Relaxed structures: LiPd2Ge

In LiPd2Ge, every Ge atom was replaced by Si or Pb. Each began in the structure of LiPd2Ge, and the atoms and the lattice relaxed within its symmetry.

LiPd2Si (Fm-3m), relaxed in r2SCAN (our DFT code):
{"group": "Fm-3m", "cell": {"a": 5.904}, "sites": [["Li", "4b", 0, 0, 0.5], ["Pd", "8c", 0.25, 0.25, 0.25], ["Si", "4a", 0, 0, 0]]}

LiPd2Si (Fm-3m), relaxed in AM05 (VASP):
{"group": "Fm-3m", "cell": {"a": 5.871}, "sites": [["Li", "4b", 0, 0, 0.5], ["Pd", "8c", 0.25, 0.25, 0.25], ["Si", "4a", 0, 0, 0]]}

LiPd2Si (Fm-3m), relaxed in rSCAN (GPAW):
{"group": "Fm-3m", "cell": {"a": 5.922}, "sites": [["Li", "4b", 0, 0, 0.5], ["Pd", "8c", 0.25, 0.25, 0.25], ["Si", "4a", 0, 0, 0]]}

LiPd2Pb (Fm-3m), unstable to distortion according to a learned potential, relaxed in r2SCAN (our DFT code):
{"group": "Fm-3m", "cell": {"a": 6.434}, "sites": [["Li", "4b", 0, 0, 0.5], ["Pb", "4a", 0, 0, 0], ["Pd", "8c", 0.25, 0.25, 0.25]]}

LiPd2Pb (Fm-3m), unstable to distortion according to a learned potential, relaxed in AM05 (VASP):
{"group": "Fm-3m", "cell": {"a": 6.372}, "sites": [["Li", "4b", 0, 0, 0.5], ["Pb", "4a", 0, 0, 0], ["Pd", "8c", 0.25, 0.25, 0.25]]}

LiPd2Pb (Fm-3m), unstable to distortion according to a learned potential, relaxed in rSCAN (GPAW):
{"group": "Fm-3m", "cell": {"a": 6.441}, "sites": [["Li", "4b", 0, 0, 0.5], ["Pb", "4a", 0, 0, 0], ["Pd", "8c", 0.25, 0.25, 0.25]]}

LiPd2Pb (Fm-3m), held on the lattice of LiPd2Ge, relaxed in r2SCAN (our DFT code):
{"group": "Fm-3m", "cell": {"a": 6.027}, "sites": [["Li", "4b", 0, 0, 0.5], ["Pb", "4a", 0, 0, 0], ["Pd", "8c", 0.25, 0.25, 0.25]]}

LiPd2Pb (Fm-3m), held on the lattice of LiPd2Ge, relaxed in PBEsol (Quantum ESPRESSO):
{"group": "Fm-3m", "cell": {"a": 5.991}, "sites": [["Li", "4b", 0, 0, 0.5], ["Pb", "4a", 0, 0, 0], ["Pd", "8c", 0.25, 0.25, 0.25]]}

LiPd2Pb (Fm-3m), held on the lattice of LiPd2Ge, relaxed in AM05 (VASP):
{"group": "Fm-3m", "cell": {"a": 5.99}, "sites": [["Li", "4b", 0, 0, 0.5], ["Pb", "4a", 0, 0, 0], ["Pd", "8c", 0.25, 0.25, 0.25]]}

LiPd2Pb (Fm-3m), held on the lattice of LiPd2Ge, relaxed in rSCAN (GPAW):
{"group": "Fm-3m", "cell": {"a": 6.03}, "sites": [["Li", "4b", 0, 0, 0.5], ["Pb", "4a", 0, 0, 0], ["Pd", "8c", 0.25, 0.25, 0.25]]}
